Crystal record: Sr3RuFeO7 (I4mm)

The starting structure is Materials Project mp-1218461.

VASP relaxed the atoms and the lattice in PBE+U, with PBE PAW potentials (O, Fe_pv, Sr_sv, Ru_pv), a 520 eV cutoff, Gaussian smearing of 0.05 eV, U = 5.3 eV on Fe d and 4×4×4 k-points along the computed cell's own vectors. r2SCAN was run once at that geometry, with no U, from the same starting spins. The spins are collinear and spin–orbit coupling is left out, so no moment has an orbital part. An atom's moment is the part within a sphere round it, so the atoms' moments needn't add up to the cell's. In a test, such moments on V to Ni lay typically 0.2 to 0.4 μB from measured ordered moments. In a test, a search of spin orders like the one below ended with antiparallel spins for three in four known antiferromagnets, and with parallel ones for seven in eight ferromagnets.

Computing times, on virtual CPUs of a shared Intel Xeon server
Method | k-points | Work | Runs | Total CPU time
PBE+U (VASP) | 4×4×4 | 1 cell of 24 atoms, relaxed | 11 | 5.2 h
r2SCAN (VASP) | 4×4×4 | 1 cell of 24 atoms, fixed geometry | 1 | 68 min
A total includes any relaxation, mostly from another method's geometry, and further runs for band edges, spin states, other properties or references, whose cells and meshes can differ.

A machine-learned potential finds that the relaxed structure, once disturbed, distorts and gains about 9 meV per atom or more. In a metal, r2SCAN tends to overstate moments. The PBE+U formation energy is against the pure elements, each relaxed by the same method but with no U on Fe. It includes the fitted corrections of Wang et al. (2021) that the Materials Project uses: −0.687 eV for each O and −2.256 eV for each Fe. In a test on known compounds, such values lay typically 0.05 eV per atom from measured enthalpies, and over 0.18 in one case of ten. It doesn't show whether the crystal is stable against other compounds.

The crystal is tetragonal (I4mm). Its 24-atom cell in JSON:
{"lattice_angstrom": [[3.9094, 3.9094, 0.0], [-3.9094, 3.9094, 0.0], [-1.9547, 1.9547, 10.6303]], "species": ["O", "O", "O", "O", "O", "O", "O", "O", "O", "O", "O", "O", "O", "O", "Fe", "Fe", "Sr", "Sr", "Sr", "Sr", "Sr", "Sr", "Ru", "Ru"], "fractional": [[0.25, 0.8452, 0.8096], [0.75, 0.8452, 0.8096], [0.75, 0.1487, 0.2026], [0.25, 0.1487, 0.2026], [0.5, 0.6992, 0.6015], [0.5, 0.3055, 0.389], [0.5, 0.4911, 0.0178], [0.75, 0.3452, 0.8096], [0.25, 0.3452, 0.8096], [0.25, 0.6487, 0.2026], [0.75, 0.6487, 0.2026], [0.0, 0.1992, 0.6015], [0.0, 0.8055, 0.389], [0.0, 0.9911, 0.0178], [0.5, 0.6058, 0.7884], [0.0, 0.1058, 0.7884], [0.5, 0.812, 0.3761], [0.5, 0.1835, 0.633], [0.5, 0.0136, 0.9728], [0.0, 0.312, 0.3761], [0.0, 0.6835, 0.633], [0.0, 0.5136, 0.9728], [0.5, 0.4015, 0.1971], [0.0, 0.9015, 0.1971]]}

Spin moments in μB, in the same order of atoms:
PBE+U: 0.00 0.00 0.00 0.00 0.12 −0.09 −0.21 0.00 0.00 0.00 0.00 −0.12 0.09 0.21 4.16 −4.16 0.01 0.00 0.00 −0.01 0.00 0.00 −1.56 1.56
r2SCAN: 0.00 0.00 0.00 0.00 0.17 −0.08 −0.22 0.00 0.00 0.00 0.00 −0.17 0.08 0.22 3.87 −3.87 0.01 0.00 0.00 −0.01 0.00 0.00 −1.79 1.79

Property | Method and value
Net spin moment of the 24-atom cell | PBE+U gives 0.00 μB, r2SCAN gives 0.00 μB
Formation energy | PBE+U gives −2.451 eV/atom
Volume | PBE+U gives 13.54 Å³ per atom

In PBE+U the state given has antiparallel spins that cancel, and no gap or one of under 0.1 eV. Its spins started with sizes of 5 μB on Fe and 2 μB on Ru. The cell was doubled to hold this order. The crystal was first relaxed from a start with parallel spins, and two other patterns of signs were then tried at that geometry. The lower lay 54 meV per atom of Fe or Ru below the first state, so it was relaxed in its turn and is the one given. The first had parallel spins, with a net moment of 14.88 μB for this cell. An order that wasn't tried may lie lower. The relaxation kept the symmetry of the atoms and their starting spins. Any distortions of under 0.02 Å were then averaged out.